Crystal record: NiSO3 (Pnma)

The starting structure is that of ZnSeO3 (Pnma), with Zn replaced by Ni, and Se replaced by S.

VASP relaxed the atoms and the lattice in PBE+U, with PBE PAW potentials (O, S, Ni_pv), a 520 eV cutoff, Gaussian smearing of 0.05 eV, U = 6.2 eV on Ni d and 4×3×5 k-points along the computed cell's own vectors. r2SCAN was run once at that geometry, with no U, from the same starting spins. The spins are collinear and spin–orbit coupling is left out, so no moment has an orbital part. An atom's moment is the part within a sphere round it, so the atoms' moments needn't add up to the cell's. In a test, such moments on V to Ni lay typically 0.2 to 0.4 μB from measured ordered moments. In a test, a search of spin orders like the one below ended with antiparallel spins for three in four known antiferromagnets, and with parallel ones for seven in eight ferromagnets.

Computing times, on virtual CPUs of a shared server
Method | k-points | Work | Runs | Total CPU time
PBE+U (VASP) | 4×3×5 | 1 cell of 20 atoms, relaxed | 6 | 96 min
r2SCAN (VASP) | 4×3×5 | 1 cell of 20 atoms, fixed geometry | 1 | 38 min
A total includes any relaxation, mostly from another method's geometry, and further runs for band edges, spin states, other properties or references, whose cells and meshes can differ.

The PBE+U formation energy is against the pure elements, each relaxed by the same method but with no U on Ni. It includes the fitted corrections of Wang et al. (2021) that the Materials Project uses: −0.687 eV for each O and −2.541 eV for each Ni. In a test on known compounds, such values lay typically 0.05 eV per atom from measured enthalpies, and over 0.18 in one case of ten. It doesn't show whether the crystal is stable against other compounds.

The crystal is orthorhombic (Pnma). Its 20-atom cell in JSON:
{"lattice_angstrom": [[5.9874, 0.0, 0.0], [0.0, 7.5652, 0.0], [0.0, 0.0, 4.7609]], "species": ["O", "O", "O", "O", "O", "O", "O", "O", "O", "O", "O", "O", "S", "S", "S", "S", "Ni", "Ni", "Ni", "Ni"], "fractional": [[0.1843, 0.4138, 0.8707], [0.3157, 0.5862, 0.3707], [0.6843, 0.0862, 0.6293], [0.8157, 0.9138, 0.1293], [0.8157, 0.5862, 0.1293], [0.6843, 0.4138, 0.6293], [0.3157, 0.9138, 0.3707], [0.1843, 0.0862, 0.8707], [0.0817, 0.25, 0.3038], [0.4183, 0.75, 0.8038], [0.5817, 0.25, 0.1962], [0.9183, 0.75, 0.6962], [0.9507, 0.75, 0.0228], [0.5493, 0.25, 0.5228], [0.4507, 0.75, 0.4772], [0.0493, 0.25, 0.9772], [0.0, 0.5, 0.5], [0.5, 0.5, 0.0], [0.5, 0.0, 0.0], [0.0, 0.0, 0.5]]}

Spin moments in μB, in the same order of atoms:
PBE+U: 0.00 0.00 0.00 0.00 0.00 0.00 0.00 0.00 0.00 0.00 0.00 0.00 0.00 0.00 0.00 0.00 1.80 −1.80 1.80 −1.80
r2SCAN: 0.00 0.00 0.00 0.00 0.00 0.00 0.00 0.00 0.00 0.00 0.00 0.00 0.00 0.00 0.00 0.00 1.69 −1.69 1.69 −1.69

Net spin moment of the 20-atom cell: PBE+U gives 0.00 μB, r2SCAN gives 0.00 μB
Formation energy: PBE+U gives −1.467 eV/atom
Volume: PBE+U gives 10.78 Å³ per atom

In PBE+U the state given has antiparallel spins that cancel, and a gap at the computed k-points. Its spins started with sizes of 3 μB on Ni. The crystal was first relaxed from a start with parallel spins, and two other patterns of signs were then tried at that geometry. The lower lay 8 meV per atom of Ni below the first state, so it was relaxed in its turn and is the one given. The first had parallel spins, with a net moment of 8.00 μB for this cell. So small a difference leaves the true order open. The relaxation kept the symmetry of the atoms and their starting spins. Any distortions of under 0.02 Å were then averaged out.